Relaxed structures: Sc3Pt2In

In Sc3Pt2In, every In atom was replaced by Mg, Zn or Ga. Each began in the structure of Sc3Pt2In, and the atoms and the lattice relaxed within its symmetry.

Sc3Pt2In (P4/mmm), relaxed in LDA (VASP):
{"group": "P4/mmm", "cell": {"a": 3.266, "c": 10.296}, "sites": [["In", "1d", 0.5, 0.5, 0.5], ["Pt", "2h", 0.5, 0.5, 0.1574], ["Sc", "1a", 0, 0, 0], ["Sc", "2g", 0, 0, 0.3063]]}

Sc3Pt2In (P4/mmm), relaxed in MS1 (VASP):
{"group": "P4/mmm", "cell": {"a": 3.329, "c": 10.52}, "sites": [["In", "1d", 0.5, 0.5, 0.5], ["Pt", "2h", 0.5, 0.5, 0.1571], ["Sc", "1a", 0, 0, 0], ["Sc", "2g", 0, 0, 0.3034]]}

Sc3Pt2In (P4/mmm), relaxed in r2SCAN+SOC (our DFT code):
{"group": "P4/mmm", "cell": {"a": 3.322, "c": 10.512}, "sites": [["In", "1d", 0.5, 0.5, 0.5], ["Pt", "2h", 0.5, 0.5, 0.1569], ["Sc", "1a", 0, 0, 0], ["Sc", "2g", 0, 0, 0.3032]]}

Sc3Pt2In (P4/mmm), relaxed in HSE06 (our DFT code):
{"group": "P4/mmm", "cell": {"a": 3.321, "c": 10.574}, "sites": [["In", "1d", 0.5, 0.5, 0.5], ["Pt", "2h", 0.5, 0.5, 0.1585], ["Sc", "1a", 0, 0, 0], ["Sc", "2g", 0, 0, 0.3038]]}

Sc3Pt2In (P4/mmm), relaxed in vdW-DF-C09 (SIESTA):
{"group": "P4/mmm", "cell": {"a": 3.293, "c": 10.396}, "sites": [["In", "1d", 0.5, 0.5, 0.5], ["Pt", "2h", 0.5, 0.5, 0.1565], ["Sc", "1a", 0, 0, 0], ["Sc", "2g", 0, 0, 0.3051]]}

Sc3Pt2Mg (P4/mmm), relaxed in LDA (VASP):
{"group": "P4/mmm", "cell": {"a": 3.34, "c": 9.788}, "sites": [["Mg", "1d", 0.5, 0.5, 0.5], ["Pt", "2h", 0.5, 0.5, 0.1595], ["Sc", "1a", 0, 0, 0], ["Sc", "2g", 0, 0, 0.3092]]}

Sc3Pt2Mg (P4/mmm), relaxed in MS1 (VASP):
{"group": "P4/mmm", "cell": {"a": 3.386, "c": 10.15}, "sites": [["Mg", "1d", 0.5, 0.5, 0.5], ["Pt", "2h", 0.5, 0.5, 0.1579], ["Sc", "1a", 0, 0, 0], ["Sc", "2g", 0, 0, 0.3049]]}

Sc3Pt2Mg (P4/mmm), relaxed in r2SCAN+SOC (our DFT code):
{"group": "P4/mmm", "cell": {"a": 3.384, "c": 10.067}, "sites": [["Mg", "1d", 0.5, 0.5, 0.5], ["Pt", "2h", 0.5, 0.5, 0.1588], ["Sc", "1a", 0, 0, 0], ["Sc", "2g", 0, 0, 0.3063]]}

Sc3Pt2Mg (P4/mmm), relaxed in HSE06 (our DFT code):
{"group": "P4/mmm", "cell": {"a": 3.393, "c": 10.066}, "sites": [["Mg", "1d", 0.5, 0.5, 0.5], ["Pt", "2h", 0.5, 0.5, 0.1602], ["Sc", "1a", 0, 0, 0], ["Sc", "2g", 0, 0, 0.3068]]}

Sc3Pt2Mg (P4/mmm), relaxed in vdW-DF-C09 (SIESTA):
{"group": "P4/mmm", "cell": {"a": 3.356, "c": 9.924}, "sites": [["Mg", "1d", 0.5, 0.5, 0.5], ["Pt", "2h", 0.5, 0.5, 0.1587], ["Sc", "1a", 0, 0, 0], ["Sc", "2g", 0, 0, 0.3086]]}

Sc3Pt2Zn (P4/mmm), relaxed in PBEsol (our DFT code):
{"group": "P4/mmm", "cell": {"a": 3.309, "c": 9.572}, "sites": [["Pt", "2h", 0.5, 0.5, 0.1656], ["Sc", "1a", 0, 0, 0], ["Sc", "2g", 0, 0, 0.3288], ["Zn", "1d", 0.5, 0.5, 0.5]]}

Sc3Pt2Zn (P4/mmm), relaxed in LDA (VASP):
{"group": "P4/mmm", "cell": {"a": 3.283, "c": 9.457}, "sites": [["Pt", "2h", 0.5, 0.5, 0.166], ["Sc", "1a", 0, 0, 0], ["Sc", "2g", 0, 0, 0.3299], ["Zn", "1d", 0.5, 0.5, 0.5]]}

Sc3Pt2Zn (P4/mmm), relaxed in MS1 (VASP):
{"group": "P4/mmm", "cell": {"a": 3.329, "c": 9.704}, "sites": [["Pt", "2h", 0.5, 0.5, 0.1652], ["Sc", "1a", 0, 0, 0], ["Sc", "2g", 0, 0, 0.3276], ["Zn", "1d", 0.5, 0.5, 0.5]]}

Sc3Pt2Zn (P4/mmm), relaxed in r2SCAN+SOC (our DFT code):
{"group": "P4/mmm", "cell": {"a": 3.331, "c": 9.649}, "sites": [["Pt", "2h", 0.5, 0.5, 0.1653], ["Sc", "1a", 0, 0, 0], ["Sc", "2g", 0, 0, 0.3281], ["Zn", "1d", 0.5, 0.5, 0.5]]}

Sc3Pt2Zn (P4/mmm), relaxed in HSE06 (our DFT code):
{"group": "P4/mmm", "cell": {"a": 3.335, "c": 9.751}, "sites": [["Pt", "2h", 0.5, 0.5, 0.1651], ["Sc", "1a", 0, 0, 0], ["Sc", "2g", 0, 0, 0.3249], ["Zn", "1d", 0.5, 0.5, 0.5]]}

Sc3Pt2Zn (P4/mmm), relaxed in vdW-DF-C09 (SIESTA):
{"group": "P4/mmm", "cell": {"a": 3.31, "c": 9.493}, "sites": [["Pt", "2h", 0.5, 0.5, 0.1663], ["Sc", "1a", 0, 0, 0], ["Sc", "2g", 0, 0, 0.3299], ["Zn", "1d", 0.5, 0.5, 0.5]]}

Sc3Pt2Ga (P4/mmm), relaxed in PBEsol (our DFT code):
{"group": "P4/mmm", "cell": {"a": 3.335, "c": 9.463}, "sites": [["Ga", "1d", 0.5, 0.5, 0.5], ["Pt", "2h", 0.5, 0.5, 0.1673], ["Sc", "1a", 0, 0, 0], ["Sc", "2g", 0, 0, 0.3278]]}

Sc3Pt2Ga (P4/mmm), relaxed in LDA (VASP):
{"group": "P4/mmm", "cell": {"a": 3.31, "c": 9.35}, "sites": [["Ga", "1d", 0.5, 0.5, 0.5], ["Pt", "2h", 0.5, 0.5, 0.1676], ["Sc", "1a", 0, 0, 0], ["Sc", "2g", 0, 0, 0.3287]]}

Sc3Pt2Ga (P4/mmm), relaxed in MS1 (VASP):
{"group": "P4/mmm", "cell": {"a": 3.362, "c": 9.59}, "sites": [["Ga", "1d", 0.5, 0.5, 0.5], ["Pt", "2h", 0.5, 0.5, 0.1673], ["Sc", "1a", 0, 0, 0], ["Sc", "2g", 0, 0, 0.3261]]}

Sc3Pt2Ga (P4/mmm), relaxed in r2SCAN+SOC (our DFT code):
{"group": "P4/mmm", "cell": {"a": 3.359, "c": 9.546}, "sites": [["Ga", "1d", 0.5, 0.5, 0.5], ["Pt", "2h", 0.5, 0.5, 0.1676], ["Sc", "1a", 0, 0, 0], ["Sc", "2g", 0, 0, 0.3272]]}

Sc3Pt2Ga (P4/mmm), relaxed in HSE06 (our DFT code):
{"group": "P4/mmm", "cell": {"a": 3.375, "c": 9.517}, "sites": [["Ga", "1d", 0.5, 0.5, 0.5], ["Pt", "2h", 0.5, 0.5, 0.1686], ["Sc", "1a", 0, 0, 0], ["Sc", "2g", 0, 0, 0.3269]]}

Sc3Pt2Ga (P4/mmm), relaxed in vdW-DF-C09 (SIESTA):
{"group": "P4/mmm", "cell": {"a": 3.331, "c": 9.483}, "sites": [["Ga", "1d", 0.5, 0.5, 0.5], ["Pt", "2h", 0.5, 0.5, 0.1665], ["Sc", "1a", 0, 0, 0], ["Sc", "2g", 0, 0, 0.3272]]}
